Relaxed structures: Ti2TaWN2

One point defect at a time was put into Ti2TaWN2: N vacancy (next to 4 Ta, 1 Ti and 1 W); Ti vacancy (site 1 of 2); W-on-Ti antisite (site 1 of 2). The perfect cell has 24 atoms. Its lattice was held, and the atoms relaxed.

A neutral N vacancy (next to 4 Ta, 1 Ti and 1 W) in Ti2TaWN2 (P4mm), 24-atom cell, relaxed in PBEsol (VASP):
23
Lattice="0 6.1042 0 -6.1042 0 0 3.0521 3.0521 7.7515" pbc="T T T"
Ti -3.068 3.049 0.836
Ti -0.004 3.021 0.816
Ti -3.068 6.099 0.836
Ti -0.004 6.128 0.816
W -1.684 1.522 2.61
W -4.703 4.574 2.612
W -1.371 4.574 2.705
N -0.009 2.899 2.849
N -0.009 6.249 2.849
N -3.059 3.186 2.872
N -3.059 5.963 2.872
W -4.465 1.522 2.974
N -1.527 4.574 4.84
N 1.533 4.574 4.824
N -1.517 7.626 4.829
Ta -3.055 3.034 5.03
Ta 0.01 3.047 5.001
Ta -3.055 6.115 5.03
Ta 0.01 6.102 5.001
Ti -1.535 4.574 6.947
Ti 1.511 4.574 6.998
Ti -1.506 7.626 7.005
Ti 1.507 7.626 6.957

A neutral Ti vacancy (site 1 of 2) in Ti2TaWN2 (P4mm), 24-atom cell, relaxed in PBEsol (VASP):
{"group": "I4mm", "cell": {"a": 6.104, "c": 15.503}, "sites": [["N", "2a", 0, 0, 0.0719], ["N", "2a", 0, 0, 0.56], ["N", "4b", 0, 0.5, 0.0608], ["N", "8c", 0.2478, 0.2478, 0.4351], ["Ta", "8c", 0.2428, 0.2428, 0.581], ["Ti", "2a", 0, 0, 0.2073], ["Ti", "4b", 0, 0.5, 0.2012], ["Ti", "8c", 0.2324, 0.2324, 0.7999], ["W", "2a", 0, 0, 0.4139], ["W", "2a", 0, 0, 0.9287], ["W", "4b", 0, 0.5, 0.4136]]}

A neutral W-on-Ti antisite (site 1 of 2) in Ti2TaWN2 (P4mm), 24-atom cell, relaxed in PBEsol (VASP):
{"group": "I4mm", "cell": {"a": 6.104, "c": 15.503}, "sites": [["N", "2a", 0, 0, 0.0626], ["N", "2a", 0, 0, 0.5586], ["N", "4b", 0, 0.5, 0.0626], ["N", "8c", 0.2494, 0.2494, 0.4374], ["Ta", "8c", 0.2499, 0.2499, 0.5806], ["Ti", "2a", 0, 0, 0.204], ["Ti", "4b", 0, 0.5, 0.2023], ["Ti", "8c", 0.2468, 0.2468, 0.802], ["W", "2a", 0, 0, 0.4137], ["W", "2a", 0, 0, 0.7006], ["W", "2a", 0, 0, 0.9166], ["W", "4b", 0, 0.5, 0.4171]]}
